Crystal record: Sn3Ge3Si4 (Imm2)

The starting structure is that of Si (Fd-3m), with 3/10 of the Si replaced by Sn and 3/10 of the Si replaced by Ge in one ordered arrangement.

How was it computed?
PBE: plane-wave DFT (VASP), gave the structure
PET-OMAD-S: machine-learned potential, relaxed for itself

Computing times, on virtual CPUs of a shared server
Method | k-points | One run
PBE (VASP) | 6×6×6 | 3.9 min on 2 CPUs
PET-OMAD-S | n/a | under 1 s on 1 CPU
One run is the wall time to compute the 10-atom cell from scratch, at fixed geometry with those k-points, plus any analysis of its bands, orbitals and charges, which differs between methods.

Where are the atoms?
{"space_group": "Imm2 (No. 44)", "abc_angstrom": [4.174, 4.175, 29.589], "angles": [90, 90, 90], "sites": [["Si", "2b", 0, 0.5, 0.155], ["Si", "2b", 0.5, 0, 0.2458], ["Si", "2b", 0, 0.5, 0.3508], ["Si", "2a", 0, 0, 0.5029], ["Ge", "2a", 0, 0, 0.7004], ["Ge", "2a", 0, 0, 0.8956], ["Ge", "2b", 0.5, 0, 0.0478], ["Sn", "2a", 0, 0, 0.1028], ["Sn", "2a", 0, 0, 0.2982], ["Sn", "2b", 0.5, 0, 0.4505]]}

What does the calculation predict?
Formation energy (eV/atom): PBE gives 0.120, PET-OMAD-S gives 0.100
Volume per atom (Å³): PBE gives 25.78, PET-OMAD-S gives 24.82
Bulk modulus (GPa): PET-OMAD-S gives 62

It has no band gap in PBE.

What is known of its stability?
At 0 K, PET-OMAD-S finds no imaginary vibration in a supercell of 40 atoms. In PBE it is unstable against its elements.